Relaxed structures: Sn

Superlattices of Sn and Sb were built with (100) interfaces. Each has n planes of Sn and then n of Sb, and n was varied. Each stands free: its atoms and lattice relaxed, so the two kinds of layer share one in-plane lattice. The two pure crystals are given unstrained, in the same structure.

Sn (I41/amd), relaxed in PBEsol+D3(BJ) (GPAW) (doubtful: the k-mesh, or the interpolation on it, may be too coarse):
{"group": "I4_1/amd", "origin": 2, "cell": {"a": 5.739, "c": 3.106}, "sites": [["Sn", "4a", 0, 0.25, 0.875]]}

SnSb (Pmma), 1 + 1 superlattice, relaxed in r2SCAN (our DFT code) (doubtful: the k-mesh, or the interpolation on it, may be too coarse):
{"group": "Pmma", "cell": {"a": 6.008, "b": 5.908, "c": 3.203}, "sites": [["Sb", "2e", 0.25, 0, 0.101], ["Sn", "2f", 0.25, 0.5, 0.3864]]}

SnSb (Pmma), 1 + 1 superlattice, relaxed in PBEsol (our DFT code) (doubtful: the k-mesh, or the interpolation on it, may be too coarse):
{"group": "Pmma", "cell": {"a": 5.955, "b": 5.826, "c": 3.18}, "sites": [["Sb", "2e", 0.25, 0, 0.0974], ["Sn", "2f", 0.25, 0.5, 0.3971]]}

SnSb (Pmma), 1 + 1 superlattice, relaxed in PBEsol+D3(BJ) (GPAW) (doubtful: the k-mesh, or the interpolation on it, may be too coarse):
{"group": "Pmma", "cell": {"a": 5.858, "b": 5.723, "c": 3.128}, "sites": [["Sb", "2e", 0.25, 0, 0.0953], ["Sn", "2f", 0.25, 0.5, 0.3976]]}

SnSb (Pmma), 1 + 1 superlattice, relaxed in HSE06 (our DFT code) (doubtful: the k-mesh, or the interpolation on it, may be too coarse):
{"group": "Pmma", "cell": {"a": 5.958, "b": 5.88, "c": 3.196}, "sites": [["Sb", "2e", 0.25, 0, 0.0993], ["Sn", "2f", 0.25, 0.5, 0.3855]]}

SnSb (Pmma), 1 + 1 superlattice, relaxed in LDA (CP2K) (doubtful: the k-mesh, or the interpolation on it, may be too coarse):
{"group": "Pmma", "cell": {"a": 5.898, "b": 5.79, "c": 3.175}, "sites": [["Sb", "2e", 0.25, 0, 0.1043], ["Sn", "2f", 0.25, 0.5, 0.3961]]}

SnSb (Pmna), 2 + 2 superlattice, relaxed in r2SCAN (our DFT code) (doubtful: the k-mesh, or the interpolation on it, may be too coarse):
{"group": "Pmna", "cell": {"a": 6.0, "b": 11.935, "c": 3.17}, "sites": [["Sb", "4h", 0, 0.3739, 0.1415], ["Sn", "4h", 0, 0.1249, 0.877]]}

SnSb (Pmna), 2 + 2 superlattice, relaxed in PBEsol (our DFT code) (doubtful: the k-mesh, or the interpolation on it, may be too coarse):
{"group": "Pmna", "cell": {"a": 5.957, "b": 11.8, "c": 3.139}, "sites": [["Sb", "4h", 0, 0.3747, 0.1462], ["Sn", "4h", 0, 0.1252, 0.8722]]}

SnSb (Pmna), 2 + 2 superlattice, relaxed in HSE06 (our DFT code) (doubtful: the k-mesh, or the interpolation on it, may be too coarse):
{"group": "Pmna", "cell": {"a": 5.914, "b": 11.881, "c": 3.188}, "sites": [["Sb", "4h", 0, 0.3717, 0.1348], ["Sn", "4h", 0, 0.1253, 0.8793]]}

SnSb (Pmna), 2 + 2 superlattice, relaxed in LDA (CP2K) (doubtful: the k-mesh, or the interpolation on it, may be too coarse):
{"group": "Pmna", "cell": {"a": 5.911, "b": 11.679, "c": 3.139}, "sites": [["Sb", "4h", 0, 0.3728, 0.1401], ["Sn", "4h", 0, 0.1236, 0.8583]]}

SnSb (Pmma), 3 + 3 superlattice, relaxed in r2SCAN (our DFT code) (doubtful: the k-mesh, or the interpolation on it, may be too coarse):
{"group": "Pmma", "cell": {"a": 5.961, "b": 18.068, "c": 3.162}, "sites": [["Sb", "2f", 0.25, 0.5, 0.1532], ["Sb", "4k", 0.25, 0.3311, 0.38], ["Sn", "2e", 0.25, 0, 0.3731], ["Sn", "4k", 0.25, 0.1654, 0.1358]]}

SnSb (Pmma), 3 + 3 superlattice, relaxed in PBEsol (our DFT code) (doubtful: the k-mesh, or the interpolation on it, may be too coarse):
{"group": "Pmma", "cell": {"a": 5.894, "b": 17.897, "c": 3.136}, "sites": [["Sb", "2f", 0.25, 0.5, 0.1543], ["Sb", "4k", 0.25, 0.3314, 0.3758], ["Sn", "2e", 0.25, 0, 0.3705], ["Sn", "4k", 0.25, 0.1655, 0.138]]}

SnSb (Pmma), 3 + 3 superlattice, relaxed in HSE06 (our DFT code) (doubtful: the k-mesh, or the interpolation on it, may be too coarse):
{"group": "Pmma", "cell": {"a": 5.92, "b": 17.978, "c": 3.152}, "sites": [["Sb", "2f", 0.25, 0.5, 0.1547], ["Sb", "4k", 0.25, 0.3315, 0.3785], ["Sn", "2e", 0.25, 0, 0.3703], ["Sn", "4k", 0.25, 0.1658, 0.137]]}

SnSb (Pmma), 3 + 3 superlattice, relaxed in LDA (CP2K) (doubtful: the k-mesh, or the interpolation on it, may be too coarse):
{"group": "Pmma", "cell": {"a": 5.852, "b": 17.77, "c": 3.125}, "sites": [["Sb", "2f", 0.25, 0.5, 0.1567], ["Sb", "4k", 0.25, 0.3299, 0.3704], ["Sn", "2e", 0.25, 0, 0.3768], ["Sn", "4k", 0.25, 0.1641, 0.1318]]}

SnSb (Pmna), 4 + 4 superlattice, relaxed in r2SCAN (our DFT code) (doubtful: the k-mesh, or the interpolation on it, may be too coarse):
{"group": "Pmna", "cell": {"a": 5.887, "b": 24.386, "c": 3.166}, "sites": [["Sb", "4h", 0, 0.3095, 0.1137], ["Sb", "4h", 0, 0.4363, 0.9051], ["Sn", "4h", 0, 0.0612, 0.1157], ["Sn", "4h", 0, 0.1848, 0.9111]]}

SnSb (Pmna), 4 + 4 superlattice, relaxed in PBEsol (our DFT code) (doubtful: the k-mesh, or the interpolation on it, may be too coarse):
{"group": "Pmna", "cell": {"a": 5.794, "b": 24.241, "c": 3.145}, "sites": [["Sb", "4h", 0, 0.3102, 0.0991], ["Sb", "4h", 0, 0.4361, 0.9141], ["Sn", "4h", 0, 0.0615, 0.1007], ["Sn", "4h", 0, 0.1852, 0.9261]]}

SnSb (Pmna), 4 + 4 superlattice, relaxed in HSE06 (our DFT code) (doubtful: the k-mesh, or the interpolation on it, may be too coarse):
{"group": "Pmna", "cell": {"a": 5.844, "b": 24.288, "c": 3.157}, "sites": [["Sb", "4h", 0, 0.3104, 0.1083], ["Sb", "4h", 0, 0.4359, 0.9089], ["Sn", "4h", 0, 0.0615, 0.1124], ["Sn", "4h", 0, 0.1854, 0.9135]]}

SnSb (Pmna), 4 + 4 superlattice, relaxed in LDA (CP2K) (doubtful: the k-mesh, or the interpolation on it, may be too coarse):
{"group": "Pmna", "cell": {"a": 5.801, "b": 23.918, "c": 3.125}, "sites": [["Sb", "4h", 0, 0.3085, 0.1075], ["Sb", "4h", 0, 0.4359, 0.9077], ["Sn", "4h", 0, 0.0609, 0.1269], ["Sn", "4h", 0, 0.1836, 0.9017]]}

Sb (I41/amd), unstable to distortion according to a learned potential, relaxed in PBEsol+D3(BJ) (GPAW) (doubtful: the k-mesh, or the interpolation on it, may be too coarse):
{"group": "I4_1/amd", "origin": 2, "cell": {"a": 5.856, "c": 3.127}, "sites": [["Sb", "4a", 0, 0.25, 0.875]]}

Sb (I41/amd), unstable to distortion according to a learned potential, relaxed in HSE06 (our DFT code) (doubtful: the k-mesh, or the interpolation on it, may be too coarse):
{"group": "I4_1/amd", "origin": 2, "cell": {"a": 5.976, "c": 3.184}, "sites": [["Sb", "4a", 0, 0.25, 0.875]]}

Sb (I41/amd), unstable to distortion according to a learned potential, relaxed in LDA (CP2K) (doubtful: the k-mesh, or the interpolation on it, may be too coarse):
{"group": "I4_1/amd", "origin": 2, "cell": {"a": 5.941, "c": 3.18}, "sites": [["Sb", "4a", 0, 0.25, 0.875]]}
